AlNiO3 (R3c)

This crystal was derived from InNiO3 (R3c) by replacing In by Ti, then replacing Ti by Al.

We optimised the atoms and lattice with plane-wave r2SCAN in VASP, keeping the symmetry. For comparison we relaxed it with PBEsol (VASP) and the machine-learned potential MACE-MPA-0.

Computing times, on virtual CPUs of a shared Intel Xeon server
Method | k-points | One run
r2SCAN (VASP) | 7×7×7 | not given
PBEsol (VASP) | 7×7×7 | not given
rSCAN (VASP) | 7×7×7 | not given
MGGAC (VASP) | 7×7×7 | not given
HSE12s (VASP) | 4×4×4 | not given
MACE-MPA-0 | n/a | under 1 s on 1 CPU
PBEsol+DMFT (w2dynamics) | 10×10×10 | 5.6 min on 8 CPUs
One run is the wall time to compute the 10-atom cell from scratch, at fixed geometry with those k-points, plus any analysis of its bands, orbitals and charges, which differs between methods. DMFT's k-points and times are for primitive cells, which can have fewer atoms, and one run covers its bands and all the iterations of its loop.

A machine-learned potential finds that this structure, once disturbed, distorts and gains at least 6 meV per atom. r2SCAN tends to overstate a metal's moments. Bulk AlNiO3 was computed with parallel spins. At its relaxed geometry under PBEsol, the lower of two antiparallel starts ends about 25 meV per magnetic atom higher, and no other order was tried. That test may not hold for r2SCAN, which finds much larger moments.

Method | Formation energy (eV/atom) | Spin moment per atom (μB) | Volume per atom (Å³) | Bulk modulus (GPa)
r2SCAN | −2.215 | 0.20 | 8.73 | 244
PBEsol | −1.983 | 0.20 | 8.72 | 238
MACE-MPA-0 | n/a | n/a | 9.16 | 181

It has no band gap in r2SCAN, and the states at the Fermi level are mainly Ni d and O p. The hybrid HSE06 in the program VASP has no result, as it failed a test of convergence. Dynamical mean-field theory (PBEsol+DMFT in w2dynamics; U = 8.9 eV and J = 0.93 eV on Ni d; a static U of 8 eV on O p) describes the paramagnet at 600 K. Such results depend on U and J, and some true Mott insulators stay metals. The paramagnet is a metal whose quasiparticles are damped, so its mass enhancement is rough. It has a mass enhancement of 2.8 and unscreened d moments of up to 0.8 μB.

At 0 K, PBEsol finds no imaginary vibration at the zone centre.

The crystal is trigonal (R3c). Its primitive cell in POSCAR format:
AlNiO3
1.0
2.4006 1.386 4.3749
-2.4006 1.386 4.3749
0 -2.7719 4.3749
O Ni Al
6 2 2
Direct
0.0909 0.4123 0.699
0.4123 0.699 0.0909
0.699 0.0909 0.4123
0.199 0.9123 0.5909
0.5909 0.199 0.9123
0.9123 0.5909 0.199
0.9992 0.9992 0.9992
0.4992 0.4992 0.4992
0.8019 0.8019 0.8019
0.3019 0.3019 0.3019